Relaxed structures from a DFT study of As on O's site in SnO (P4/nmm)

They can include metastable forms and reference structures, such as a clean host or a free molecule. Learned potentials proposed many of the starting structures, and made any amorphous part.

A periodic cell (AsO23Sn24, charge -1), relaxed in r2SCAN+rVV10:
48
Lattice="7.5891 -3.7946 4.7668 3.7946 7.5891 -4.7668 -3.7946 7.5891 4.7668" pbc="T T T"
Sn 6.637 6.685 -1.158
Sn 2.833 10.517 -1.153
Sn 2.803 2.83 -1.098
Sn 2.803 6.557 -1.148
O 5.015 2.904 -0.146
O 2.832 8.532 -0.112
O 0.677 14.174 -0.067
O 6.757 4.853 0.014
O 4.688 6.562 -0.028
O 6.557 8.582 0.014
O 0.986 10.491 0.021
O 0.671 2.837 0.056
O 8.532 2.842 0.113
O 2.816 4.62 0.068
O 1.026 6.637 0.11
O 4.636 10.474 0.054
As 2.862 0.953 0.726
Sn 4.791 4.676 1.114
Sn 4.675 8.535 1.133
Sn 0.903 12.383 1.147
Sn 0.343 0.932 1.249
Sn 5.394 1.013 1.16
Sn 0.876 4.71 1.193
Sn 8.529 4.777 1.16
Sn 1.042 8.551 1.186
Sn 6.587 -0.881 3.53
Sn 2.92 6.509 3.494
Sn 6.511 10.35 3.529
Sn 2.998 10.522 3.475
Sn 2.755 2.855 3.601
Sn 6.726 2.91 3.598
Sn 6.646 6.568 3.642
Sn -0.95 6.684 3.666
O 3.086 8.508 4.362
O 6.427 -2.851 4.471
O 4.761 2.862 4.628
O 4.771 -0.793 4.743
O 6.656 1.083 4.718
O 4.726 6.47 4.75
O 2.849 4.614 4.816
O -0.947 4.877 4.816
O 1.234 6.653 4.759
O 6.538 8.418 4.769
O 6.736 4.746 4.873
Sn 4.774 1.038 5.881
Sn 4.742 4.669 5.931
Sn 0.978 4.829 5.946
Sn 4.744 8.475 5.899

A periodic cell (AsO23Sn24, charge +1), relaxed in r2SCAN+rVV10:
48
Lattice="7.5891 -3.7946 4.7668 3.7946 7.5891 -4.7668 -3.7946 7.5891 4.7668" pbc="T T T"
Sn 2.836 2.933 -1.183
Sn 2.852 6.598 -1.145
Sn 6.622 6.725 -1.143
Sn 2.82 10.493 -1.13
O 2.825 8.529 -0.056
O 5.013 2.89 -0.027
O 0.723 2.96 -0.035
O 2.892 4.672 0.047
O 6.747 4.847 -0.036
O 0.978 6.592 -0.002
O 4.724 6.62 0.018
O 0.966 10.461 0.037
O 8.545 2.847 0.094
O 6.582 8.621 0.053
O 4.641 10.493 0.051
O 0.655 14.212 0.055
As 2.839 0.978 0.492
Sn 0.902 4.736 1.139
Sn 4.816 4.715 1.136
Sn 0.998 8.529 1.146
Sn 5.275 0.98 1.23
Sn 8.512 4.797 1.15
Sn 4.685 8.559 1.172
Sn 0.887 12.373 1.162
Sn 0.409 0.932 1.315
Sn 6.544 -0.825 3.605
Sn 2.771 2.867 3.627
Sn 6.653 2.854 3.615
Sn 2.916 6.528 3.557
Sn -0.904 6.597 3.617
Sn 6.664 6.587 3.602
Sn 6.546 10.406 3.583
Sn 2.965 10.49 3.557
O 6.471 -2.767 4.574
O 3.047 8.483 4.587
O 4.744 2.878 4.71
O 1.158 6.606 4.74
O 6.571 8.441 4.736
O 4.732 -0.796 4.807
O 6.59 1.067 4.796
O 2.87 4.659 4.817
O 6.725 4.696 4.768
O -0.964 4.851 4.82
O 4.765 6.509 4.753
Sn 4.768 4.702 5.929
Sn 0.979 4.813 5.94
Sn 4.814 8.476 5.916
Sn 4.728 1.043 5.959

A periodic cell (AsO23Sn24, atomic moments summing to 0.8 μB), relaxed in r2SCAN+rVV10:
48
Lattice="7.5891 -3.7946 4.7668 3.7946 7.5891 -4.7668 -3.7946 7.5891 4.7668" pbc="T T T"
Sn 2.823 2.881 -1.156
Sn 2.837 6.573 -1.15
Sn 6.63 6.711 -1.147
Sn 2.828 10.506 -1.139
O 5.02 2.885 -0.069
O 2.833 8.528 -0.086
O 0.703 2.901 -0.004
O 6.752 4.852 -0.018
O 1.008 6.606 0.043
O 4.712 6.591 0.002
O 6.566 8.601 0.044
O 0.978 10.465 0.034
O 0.653 14.2 0.019
O 8.538 2.836 0.099
O 2.86 4.637 0.057
O 4.645 10.487 0.05
As 2.843 0.962 0.577
Sn 4.805 4.693 1.127
Sn 8.519 4.78 1.144
Sn 5.319 0.995 1.198
Sn 0.893 4.717 1.161
Sn 1.022 8.533 1.16
Sn 4.678 8.55 1.157
Sn 0.89 12.373 1.158
Sn 0.375 0.948 1.271
Sn 2.917 6.512 3.533
Sn 2.979 10.498 3.531
Sn 6.562 -0.853 3.566
Sn 2.773 2.851 3.62
Sn 6.683 2.876 3.612
Sn -0.912 6.62 3.636
Sn 6.661 6.57 3.624
Sn 6.532 10.378 3.564
O 6.444 -2.805 4.52
O 3.055 8.482 4.492
O 4.755 2.868 4.682
O 4.752 6.481 4.748
O 1.181 6.61 4.731
O 6.556 8.42 4.749
O 4.75 -0.794 4.775
O 6.625 1.072 4.759
O 2.866 4.63 4.819
O 6.734 4.713 4.82
O -0.962 4.86 4.829
Sn 4.756 1.033 5.925
Sn 4.761 4.686 5.931
Sn 0.982 4.817 5.944
Sn 4.781 8.467 5.899

A periodic cell (AsO23Sn24, charge +1), relaxed in r2SCAN+rVV10:
48
Lattice="7.5891 -3.7946 4.7668 3.7946 7.5891 -4.7668 -3.7946 7.5891 4.7668" pbc="T T T"
Sn 2.763 2.959 -1.297
Sn 2.895 6.567 -1.178
Sn 6.637 6.715 -1.17
Sn 2.837 10.47 -1.186
O 0.826 3.057 -0.247
O 6.765 4.824 -0.117
O 1.012 6.541 -0.056
O 2.854 8.507 -0.096
O 5.097 2.85 0.006
O 2.975 4.655 -0.006
O 4.761 6.62 -0.003
O 0.981 10.413 -0.017
O 4.671 10.481 -0.021
O 0.569 14.181 0.161
As 2.855 0.914 0.293
Sn 0.947 4.7 1.073
Sn 4.863 4.691 1.097
Sn 8.524 4.789 1.085
Sn 1.024 8.5 1.096
Sn 4.717 8.547 1.128
Sn 0.91 12.323 1.131
Sn 5.247 1.021 1.193
Sn 0.492 0.806 1.314
Sn 6.564 -0.854 3.543
Sn -0.698 6.491 3.454
Sn 2.977 6.493 3.51
Sn 6.698 6.553 3.54
Sn 2.976 10.453 3.515
Sn 2.832 2.848 3.597
Sn 6.684 2.807 3.573
Sn 6.599 10.397 3.554
O 6.537 -2.733 4.599
O 1.159 6.491 4.6
O 3.047 8.425 4.574
O 6.603 8.402 4.648
O 4.792 2.851 4.68
O 6.761 4.653 4.711
O -0.976 4.819 4.747
O 4.812 6.48 4.704
O 4.733 -0.82 4.76
O 2.817 1.029 4.786
O 6.606 1.01 4.76
O 2.925 4.633 4.787
O 4.78 10.422 4.775
Sn 4.849 8.45 5.835
Sn 4.756 1.02 5.917
Sn 4.817 4.679 5.887
Sn 1.005 4.766 5.876

A periodic cell (AsO23Sn24, atomic moments summing to 0.8 μB), relaxed in r2SCAN+rVV10:
48
Lattice="7.5891 -3.7946 4.7668 3.7946 7.5891 -4.7668 -3.7946 7.5891 4.7668" pbc="T T T"
Sn 2.861 2.959 -1.201
Sn 2.785 6.616 -1.156
Sn 6.616 6.721 -1.154
Sn 2.798 10.515 -1.146
O 4.948 2.966 -0.13
O 2.788 8.563 -0.079
O 0.69 14.158 -0.053
O 0.677 2.916 0.047
O 2.809 4.699 0.047
O 6.725 4.874 -0.032
O 4.679 6.628 -0.035
O 0.95 6.652 0.047
O 6.572 8.595 0.037
O 0.92 10.496 0.002
O 4.644 10.475 0.023
O 8.495 2.875 0.079
As 2.839 0.966 0.433
Sn 4.78 4.735 1.102
Sn 8.501 4.81 1.136
Sn 0.964 8.571 1.148
Sn 4.664 8.557 1.143
Sn 0.855 12.385 1.145
Sn 5.259 0.968 1.182
Sn 0.871 4.749 1.165
Sn 0.411 0.999 1.275
Sn 2.886 6.538 3.518
Sn 2.939 10.533 3.506
Sn 6.569 -0.857 3.566
Sn 2.763 2.845 3.608
Sn 6.662 2.892 3.588
Sn -0.99 6.561 3.58
Sn 6.6 6.613 3.611
Sn 6.517 10.391 3.558
O 2.997 8.532 4.475
O 6.456 -2.817 4.559
O 6.615 1.072 4.732
O 4.741 2.863 4.665
O 1.17 6.603 4.746
O 4.749 -0.801 4.762
O 2.853 4.636 4.771
O 6.672 4.749 4.792
O -0.965 4.83 4.827
O 4.692 6.528 4.757
O 6.506 8.465 4.753
Sn 4.745 1.038 5.908
Sn 4.725 4.695 5.909
Sn 0.977 4.803 5.924
Sn 4.723 8.506 5.896

A periodic cell (AsO23Sn24, charge -1), relaxed in r2SCAN+rVV10:
48
Lattice="7.5891 -3.7946 4.7668 3.7946 7.5891 -4.7668 -3.7946 7.5891 4.7668" pbc="T T T"
Sn 2.749 2.869 -1.106
Sn 2.778 6.594 -1.111
Sn 6.612 6.721 -1.139
Sn 2.785 10.545 -1.134
O 5.01 2.95 -0.066
O 2.803 8.578 -0.074
O 0.693 2.853 0.012
O 6.736 4.891 0.017
O 4.664 6.618 0.005
O 6.544 8.617 0.04
O 4.631 10.517 0.032
O 0.616 14.225 0.033
O 8.496 2.857 0.103
O 2.81 4.649 0.091
O 0.933 10.497 0.057
O 2.76 12.45 0.074
O 1.008 6.662 0.157
As 2.885 0.925 0.668
Sn 4.778 4.75 1.147
Sn 4.659 8.583 1.146
Sn 0.369 0.943 1.243
Sn 0.87 4.715 1.212
Sn 8.514 4.812 1.153
Sn 1.016 8.59 1.225
Sn 0.863 12.411 1.185
Sn 5.358 1.201 1.255
Sn 6.559 -0.858 3.526
Sn 2.908 6.524 3.529
Sn 2.965 10.545 3.513
Sn 2.784 2.887 3.641
Sn -0.866 6.624 3.626
Sn 6.515 10.388 3.562
Sn 6.727 2.942 3.652
Sn 6.629 6.59 3.669
O 6.403 -2.806 4.502
O 2.998 8.496 4.466
O 1.129 6.495 4.611
O 4.747 -0.761 4.748
O 6.66 1.075 4.734
O 4.782 2.872 4.695
O 4.724 6.517 4.796
O 6.523 8.453 4.77
O 2.883 4.637 4.854
O 6.708 4.764 4.911
Sn 4.762 1.046 5.915
Sn 0.958 4.832 5.931
Sn 4.745 8.485 5.92
Sn 4.738 4.702 5.982

A periodic cell (AsO23Sn24, charge -1), relaxed in r2SCAN+rVV10:
48
Lattice="7.5891 -3.7946 4.7668 3.7946 7.5891 -4.7668 -3.7946 7.5891 4.7668" pbc="T T T"
Sn 2.916 3.033 -1.241
Sn 2.731 6.664 -1.153
Sn 6.622 6.723 -1.173
Sn 2.823 10.543 -1.133
O 0.752 13.932 -0.363
O 4.873 3.1 -0.204
O 10.351 4.686 -0.14
O 4.634 6.646 -0.076
O 2.758 8.614 -0.063
O 2.72 4.742 0.043
O 6.705 4.956 0.044
O 6.576 8.55 0.038
O 4.669 10.438 0.039
O 0.907 10.581 -0.02
O 8.443 2.95 0.108
O 0.933 6.755 0.11
As 2.802 0.916 0.231
O 0.607 2.913 0.266
Sn 4.722 4.796 1.101
Sn 4.657 8.56 1.148
Sn 0.875 12.433 1.107
Sn 5.189 0.956 1.218
Sn 0.861 4.815 1.227
Sn 8.531 4.851 1.153
Sn 0.946 8.646 1.179
Sn 0.487 1.105 1.37
Sn -1.159 6.498 3.402
Sn 2.842 6.602 3.543
Sn 6.45 10.388 3.534
Sn 2.914 10.601 3.507
Sn 6.664 -0.886 3.587
Sn 2.741 2.806 3.576
Sn 6.663 2.954 3.593
Sn 6.541 6.674 3.646
O 2.924 8.646 4.453
O 4.715 2.86 4.63
O 4.819 -0.823 4.705
O 6.654 1.126 4.7
O 2.82 4.595 4.706
O -0.875 4.854 4.803
O 4.609 6.561 4.788
O 6.411 8.503 4.817
O 6.621 4.839 4.851
O 1.315 6.658 4.951
Sn 4.776 1.021 5.859
Sn 4.656 4.693 5.896
Sn 4.619 8.576 5.923
Sn 0.989 4.816 5.952

A periodic cell (AsO49Sn50, atomic moments summing to 0.8 μB), relaxed in r2SCAN+rVV10:
100
Lattice="0 -11.3837 4.7668 -7.5891 3.7946 9.5336 -11.3837 3.7946 -4.7668" pbc="T T T"
Sn -8.496 -0.92 -1.171
Sn -8.546 2.83 -1.158
Sn -12.395 -0.944 -1.124
Sn -12.329 2.799 -1.144
O -10.516 -4.337 -0.29
O -4.651 -2.694 -0.071
O -6.585 -0.864 -0.064
O -8.402 -2.793 0.039
O -10.423 -0.976 -0.048
O -2.749 -0.879 0.028
O -8.542 0.94 -0.008
O -14.203 2.826 -0.006
O -10.437 2.811 0.017
O -12.477 -2.738 0.1
O -12.335 0.902 0.059
O -4.69 0.97 0.059
O -6.289 -4.64 0.278
Sn -10.459 -2.8 1.128
Sn -2.856 -2.847 1.136
Sn -14.202 4.715 1.14
Sn -6.541 -2.738 1.179
Sn -10.427 0.918 1.162
Sn -14.253 0.973 1.197
Sn -6.623 0.954 1.152
Sn -2.811 1 1.171
Sn -10.716 -6.815 1.36
Sn -6.358 -6.473 1.352
Sn -15.983 6.325 3.42
Sn -4.724 -8.532 3.617
Sn -1.022 -8.415 3.599
Sn -12.341 -4.738 3.593
Sn -8.53 -4.731 3.619
Sn -4.761 -4.688 3.638
Sn -8.549 -0.967 3.586
Sn -12.356 -0.942 3.632
Sn -4.744 -0.946 3.612
Sn -16.152 2.822 3.602
Sn -12.273 2.846 3.619
Sn -8.496 2.81 3.612
O -0.931 -10.284 4.724
O -6.634 -8.56 4.745
O -12.32 -6.65 4.73
O -4.768 -6.629 4.744
O -10.435 -4.742 4.744
O -6.659 -0.965 4.724
O -8.53 0.907 4.748
O -14.216 2.889 4.712
O -2.878 -8.484 4.83
O -8.526 -6.65 4.754
O -14.247 -4.765 4.754
O -6.638 -4.712 4.806
O -2.934 -4.683 4.816
O -12.368 -2.847 4.789
O -8.554 -2.85 4.767
O -4.765 -2.789 4.812
O -10.456 -0.96 4.755
O -14.241 -0.929 4.815
O -4.748 0.906 4.797
O -16.109 0.995 4.794
O -12.321 0.97 4.766
O -10.346 2.805 4.767
O -6.633 2.815 4.825
O -16.263 4.686 4.809
O -12.184 4.65 4.845
O -18.379 6.527 5.056
Sn -10.438 -6.649 5.904
Sn -6.642 -6.641 5.91
Sn -14.247 -2.865 5.926
Sn -10.456 -2.852 5.922
Sn -6.662 -2.814 5.933
Sn -10.41 0.928 5.912
Sn -6.654 0.901 5.941
Sn -14.216 0.99 5.938
Sn -18.135 4.626 5.944
Sn -14.195 4.706 5.883
Sn -2.925 -6.592 5.978
Sn -16.274 -0.633 8.187
Sn -8.624 -1.009 8.331
Sn -4.758 -8.569 8.401
Sn -12.257 -4.866 8.352
Sn -8.546 -4.75 8.379
Sn -4.739 -4.711 8.394
Sn -12.345 -0.929 8.395
Sn -8.533 2.829 8.406
Sn -12.266 2.927 8.357
O -14.149 -5.141 9.237
O -6.706 -1.017 9.428
O -8.476 -6.654 9.509
O -4.764 -6.632 9.516
O -6.651 -4.685 9.517
O -12.347 -3.002 9.479
O -8.615 -2.851 9.541
As -16.132 -2.846 9.52
O -10.549 -1.007 9.55
O -8.648 0.8 9.475
O -10.385 -4.799 9.58
Sn -10.349 -6.687 10.73
Sn -6.631 -6.624 10.687
Sn -10.473 -2.89 10.688
Sn -6.681 -2.814 10.666

A periodic cell (AsO49Sn50, charge +1), relaxed in r2SCAN+rVV10:
100
Lattice="0 -11.3837 4.7668 -7.5891 3.7946 9.5336 -11.3837 3.7946 -4.7668" pbc="T T T"
Sn -8.489 -0.909 -1.166
Sn -12.392 -0.934 -1.124
Sn -12.329 2.805 -1.137
Sn -8.545 2.839 -1.144
O -10.517 -4.327 -0.285
O -4.638 -2.689 -0.055
O -10.421 -0.965 -0.052
O -6.575 -0.866 -0.059
O -8.393 -2.782 0.039
O -2.746 -0.873 0.045
O -8.532 0.944 0.003
O -4.691 0.972 0.041
O -14.207 2.827 -0.002
O -10.439 2.813 0.023
O -12.479 -2.736 0.088
O -12.337 0.907 0.062
O -6.288 -4.629 0.282
Sn -10.454 -2.787 1.121
Sn -14.199 4.717 1.146
Sn -2.852 -2.844 1.153
Sn -6.534 -2.732 1.189
Sn -10.426 0.922 1.168
Sn -14.254 0.975 1.2
Sn -6.615 0.959 1.158
Sn -2.824 1.011 1.178
Sn -10.707 -6.827 1.373
Sn -6.375 -6.449 1.359
Sn -15.956 6.312 3.419
Sn -4.73 -8.517 3.624
Sn -1.021 -8.416 3.608
Sn -12.334 -4.737 3.601
Sn -8.533 -4.732 3.629
Sn -4.76 -4.69 3.645
Sn -8.54 -0.961 3.598
Sn -12.347 -0.935 3.636
Sn -4.747 -0.943 3.618
Sn -16.149 2.824 3.611
Sn -12.259 2.843 3.631
Sn -8.493 2.817 3.632
O -12.32 -6.653 4.739
O -6.651 -0.959 4.745
O -14.211 2.888 4.718
O -0.928 -10.273 4.757
O -6.623 -8.552 4.757
O -2.886 -8.481 4.829
O -8.529 -6.652 4.773
O -4.764 -6.62 4.76
O -14.235 -4.762 4.763
O -10.435 -4.741 4.759
O -6.635 -4.716 4.808
O -2.929 -4.679 4.816
O -12.358 -2.841 4.788
O -8.55 -2.848 4.774
O -4.768 -2.797 4.809
O -14.232 -0.919 4.822
O -10.444 -0.95 4.763
O -8.518 0.914 4.763
O -4.747 0.911 4.805
O -16.111 0.998 4.8
O -12.316 0.975 4.788
O -10.341 2.808 4.793
O -6.628 2.83 4.84
O -16.259 4.691 4.816
O -12.173 4.655 4.844
O -18.389 6.529 5.07
Sn -10.439 -6.647 5.922
Sn -6.643 -6.635 5.93
Sn -14.236 -2.861 5.934
Sn -10.453 -2.847 5.928
Sn -6.66 -2.818 5.938
Sn -10.402 0.928 5.931
Sn -14.213 0.989 5.946
Sn -14.186 4.698 5.891
Sn -2.919 -6.587 5.98
Sn -6.647 0.91 5.952
Sn -18.132 4.631 5.952
Sn -16.282 -0.616 8.189
Sn -8.621 -1.003 8.344
Sn -4.753 -8.56 8.414
Sn -12.248 -4.852 8.373
Sn -8.546 -4.748 8.394
Sn -4.731 -4.711 8.403
Sn -12.336 -0.927 8.406
Sn -8.536 2.835 8.416
Sn -12.257 2.924 8.36
O -14.14 -5.139 9.26
O -6.702 -1.012 9.443
O -8.489 -6.646 9.538
O -4.757 -6.624 9.533
O -6.649 -4.681 9.524
O -12.347 -2.992 9.519
As -16.136 -2.846 9.505
O -8.607 -2.843 9.549
O -8.652 0.803 9.489
O -10.385 -4.784 9.599
O -10.541 -1.009 9.566
Sn -10.351 -6.679 10.745
Sn -6.626 -6.613 10.704
Sn -10.459 -2.884 10.706
Sn -6.675 -2.812 10.67

A periodic cell (AsO49Sn50, charge -1), relaxed in r2SCAN+rVV10:
100
Lattice="0 -11.3837 4.7668 -7.5891 3.7946 9.5336 -11.3837 3.7946 -4.7668" pbc="T T T"
Sn -8.561 -0.951 -1.168
Sn -12.397 -0.881 -1.156
Sn -12.349 2.821 -1.172
Sn -8.512 2.845 -1.154
O -10.468 -0.901 -0.056
O -4.642 -2.799 0.001
O -12.442 -2.703 -0.019
O -6.635 -0.977 -0.029
O -8.518 0.94 -0.046
O -14.257 2.817 -0.033
O -10.419 2.829 -0.023
O -8.63 -2.806 0.076
O -2.846 -0.915 0.077
O -4.744 0.938 0.084
O -12.351 0.962 0.067
O -10.746 -4.606 0.256
Sn -6.612 -2.844 1.118
Sn -10.433 0.948 1.139
Sn -2.871 -2.852 1.219
Sn -10.525 -2.736 1.202
Sn -6.655 0.919 1.164
Sn -2.83 0.931 1.189
Sn -14.277 0.978 1.173
Sn -14.231 4.695 1.179
Sn -6.375 -6.824 1.336
Sn -10.727 -6.423 1.379
Sn -16.26 6.3 3.412
Sn -4.722 -8.571 3.642
Sn -8.562 -4.766 3.619
Sn -4.756 -4.718 3.587
Sn -12.345 -0.965 3.629
Sn -8.543 -0.998 3.569
Sn -4.767 -0.953 3.607
Sn -16.134 2.803 3.61
Sn -12.268 2.764 3.566
Sn -8.53 2.825 3.584
Sn -0.967 -8.499 3.655
Sn -12.386 -4.725 3.657
O -18.109 6.238 4.435
O -0.936 -10.515 4.734
O -12.354 -6.664 4.739
O -4.718 -6.659 4.738
O -6.637 -4.77 4.745
O -10.411 -1.009 4.74
O -8.535 0.911 4.68
O -14.19 2.75 4.656
O -6.651 2.823 4.741
O -12.26 4.575 4.715
O -2.807 -8.556 4.814
O -6.637 -8.544 4.8
O -8.548 -6.638 4.792
O -10.48 -4.742 4.778
O -2.919 -4.666 4.799
O -8.538 -2.902 4.754
O -12.386 -2.815 4.842
O -4.8 -2.815 4.767
O -6.678 -0.973 4.761
O -14.268 -0.911 4.768
O -12.276 0.907 4.777
O -4.757 0.914 4.795
O -16.177 0.979 4.802
O -10.364 2.792 4.771
O -16.018 4.656 4.806
O -14.256 -4.754 4.858
Sn -10.462 -6.66 5.91
Sn -6.623 -6.641 5.915
Sn -2.877 -6.594 5.928
Sn -10.442 -2.859 5.937
Sn -6.663 -2.859 5.916
Sn -10.389 0.905 5.911
Sn -6.684 0.91 5.897
Sn -14.21 0.963 5.908
Sn -14.143 4.608 5.94
Sn -18.066 4.722 5.869
Sn -14.273 -2.814 5.959
Sn -16.006 -0.668 8.227
Sn -12.286 -0.904 8.34
Sn -8.614 2.783 8.343
Sn -4.734 -8.567 8.407
Sn -12.348 -4.81 8.399
Sn -8.545 -4.758 8.383
Sn -4.775 -4.723 8.4
Sn -8.6 -0.95 8.393
Sn -12.283 2.852 8.404
O -14.153 -0.668 9.305
O -8.527 -6.646 9.532
O -4.755 -6.645 9.518
O -10.475 -4.774 9.507
As -16.164 -2.895 9.542
O -8.571 -2.874 9.528
O -12.341 -2.804 9.462
O -6.689 -0.923 9.508
O -6.655 -4.748 9.577
O -10.462 -0.991 9.592
O -8.686 0.891 9.567
O -13.913 -4.888 9.805
Sn -10.426 -6.692 10.682
Sn -6.652 -6.668 10.685
Sn -10.46 -2.871 10.666
Sn -6.682 -2.832 10.718

A periodic cell (AsO23Sn24, charge -1), relaxed in r2SCAN+rVV10:
48
Lattice="7.5891 -3.7946 4.7668 3.7946 7.5891 -4.7668 -3.7946 7.5891 4.7668" pbc="T T T"
Sn 6.61 6.712 -1.153
Sn 2.762 10.494 -1.153
Sn 2.753 2.862 -1.146
Sn 2.778 6.587 -1.116
O 2.797 8.559 -0.058
O 0.731 2.835 -0.039
O 5.003 2.953 -0.049
O 6.731 4.876 -0.021
O 4.671 6.619 0
O 6.553 8.599 0.03
O 4.641 10.492 -0.013
O 2.719 12.39 0.048
O 8.482 2.833 0.075
O 2.824 4.644 0.07
O 0.911 10.451 0.056
O 0.594 14.199 0.059
O 1.005 6.636 0.157
As 2.917 0.832 0.517
Sn 4.782 4.756 1.139
Sn 8.511 4.802 1.13
Sn 4.668 8.576 1.139
Sn 0.417 0.918 1.226
Sn 0.882 4.666 1.187
Sn 0.999 8.564 1.228
Sn 0.852 12.381 1.181
Sn 5.313 1.259 1.297
Sn 6.559 -0.875 3.512
Sn -0.866 6.515 3.531
Sn 2.918 6.501 3.511
Sn 2.943 10.515 3.51
Sn 2.812 2.858 3.627
Sn 6.513 10.366 3.564
Sn 6.725 2.916 3.668
Sn 6.617 6.566 3.673
O 6.415 -2.815 4.511
O 1.084 6.327 4.455
O 2.936 8.452 4.518
O 4.74 -0.792 4.729
O 6.654 1.032 4.734
O 4.785 2.838 4.716
O 2.91 4.609 4.839
O 4.717 6.506 4.808
O 6.515 8.43 4.766
O 6.687 4.737 4.917
Sn 4.759 1.009 5.921
Sn 0.945 4.788 5.876
Sn 4.724 8.459 5.909
Sn 4.736 4.677 5.99

A periodic cell (AsO23Sn24, charge +1), relaxed in r2SCAN+rVV10:
48
Lattice="7.5891 -3.7946 4.7668 3.7946 7.5891 -4.7668 -3.7946 7.5891 4.7668" pbc="T T T"
Sn 2.73 2.982 -1.263
Sn 2.849 6.572 -1.151
Sn 2.823 10.48 -1.16
Sn 6.608 6.722 -1.144
O 0.783 3.122 -0.244
O 6.732 4.837 -0.081
O 2.818 8.51 -0.073
O 5.053 2.863 0.015
O 8.552 2.856 0.037
O 2.942 4.679 0.028
O 0.966 6.561 -0.027
O 4.728 6.63 0.008
O 6.581 8.626 0.042
O 0.963 10.431 0.001
O 4.638 10.488 0.031
O 0.574 14.187 0.147
As 2.797 0.99 0.381
Sn 0.895 4.728 1.11
Sn 4.831 4.702 1.12
Sn 8.494 4.807 1.113
Sn 0.99 8.513 1.124
Sn 0.881 12.325 1.145
Sn 5.222 1.008 1.202
Sn 4.679 8.549 1.151
Sn 0.432 0.786 1.361
Sn 2.926 6.527 3.534
Sn -0.785 6.552 3.542
Sn 2.941 10.476 3.545
Sn 6.526 -0.825 3.575
Sn 6.634 2.837 3.602
Sn 2.784 2.874 3.633
Sn 6.661 6.567 3.564
Sn 6.563 10.407 3.569
O 6.517 -2.721 4.619
O 3.033 8.461 4.589
O 4.741 2.885 4.716
O 6.724 4.679 4.747
O 4.769 6.496 4.716
O 1.131 6.577 4.681
O 6.571 8.416 4.674
O 4.701 -0.809 4.794
O 6.547 1.044 4.793
O 2.86 4.674 4.808
O -0.979 4.839 4.787
Sn 4.765 4.71 5.912
Sn 0.971 4.796 5.927
Sn 4.823 8.47 5.855
Sn 4.715 1.037 5.953

A periodic cell (AsO23Sn24, charge +1), relaxed in HSE06:
48
Lattice="7.5891 -3.7946 4.7668 3.7946 7.5891 -4.7668 -3.7946 7.5891 4.7668" pbc="T T T"
Sn 2.673 3.016 -1.286
Sn 2.877 6.609 -1.111
Sn 6.605 6.767 -1.113
Sn 2.785 10.48 -1.132
O 0.809 3.132 -0.242
O 6.736 4.883 -0.085
O 2.976 4.679 0.02
O 0.984 6.553 -0.012
O 2.815 8.539 -0.032
O 0.935 10.424 0.037
O 4.624 10.521 0.012
O 2.737 12.425 0
O 8.531 2.859 0.064
O 4.737 6.676 0.059
As 2.862 0.937 0.245
O 5.144 2.895 0.167
O 0.49 14.213 0.281
Sn 0.926 4.729 1.106
Sn 4.843 4.747 1.147
Sn 8.49 4.836 1.132
Sn 0.983 8.526 1.143
Sn 4.683 8.59 1.173
Sn 0.877 12.337 1.163
Sn 5.203 1.105 1.285
Sn 0.522 0.843 1.368
Sn -0.711 6.477 3.463
Sn 6.519 -0.818 3.62
Sn 2.943 6.517 3.575
Sn 6.66 6.573 3.602
Sn 6.564 10.434 3.646
Sn 2.935 10.49 3.604
Sn 6.651 2.829 3.65
Sn 2.817 2.875 3.664
O 1.102 6.399 4.576
O 6.522 -2.669 4.697
O 2.987 8.417 4.665
O 6.559 8.425 4.687
O 4.686 -0.781 4.815
O 6.567 1.03 4.829
O 4.773 2.869 4.753
O 6.732 4.67 4.763
O 4.778 6.499 4.757
O 2.784 1.078 4.852
O 2.911 4.638 4.863
Sn 4.787 4.7 5.937
Sn 0.959 4.777 5.904
Sn 4.806 8.461 5.871
Sn 4.724 1.045 5.973

A periodic cell (AsO23Sn24, net moment 1 μB), relaxed in HSE06:
48
Lattice="7.5891 -3.7946 4.7668 3.7946 7.5891 -4.7668 -3.7946 7.5891 4.7668" pbc="T T T"
Sn 2.816 2.917 -1.159
Sn 2.824 6.583 -1.133
Sn 6.633 6.715 -1.133
Sn 2.812 10.504 -1.124
O 5.03 2.899 -0.053
O 2.816 8.533 -0.085
O 0.71 2.912 0.002
O 6.758 4.861 -0.034
O 4.707 6.601 -0.013
O 6.574 8.603 0.043
O 0.963 10.466 0.034
O 4.641 10.479 0.039
O 0.647 14.192 0.035
O 8.536 2.843 0.099
O 2.859 4.653 0.064
O 0.998 6.607 0.052
As 2.85 0.953 0.54
Sn 4.813 4.708 1.11
Sn 8.515 4.795 1.128
Sn 4.679 8.549 1.135
Sn 5.304 1.001 1.189
Sn 0.892 4.718 1.161
Sn 1.005 8.535 1.15
Sn 0.881 12.375 1.153
Sn 0.401 0.934 1.267
Sn 2.976 10.498 3.544
Sn 6.571 -0.853 3.583
Sn 2.775 2.85 3.634
Sn 6.696 2.87 3.618
Sn 2.924 6.506 3.551
Sn -0.87 6.577 3.614
Sn 6.649 6.578 3.636
Sn 6.537 10.384 3.585
O 6.453 -2.8 4.547
O 3.051 8.48 4.511
O 4.765 2.862 4.67
O 1.181 6.586 4.731
O 4.76 -0.786 4.773
O 6.632 1.068 4.761
O 2.868 4.621 4.816
O 6.727 4.708 4.808
O -0.967 4.847 4.831
O 4.744 6.478 4.761
O 6.546 8.423 4.752
Sn 4.759 1.038 5.91
Sn 4.757 4.67 5.915
Sn 0.984 4.797 5.929
Sn 4.778 8.467 5.894
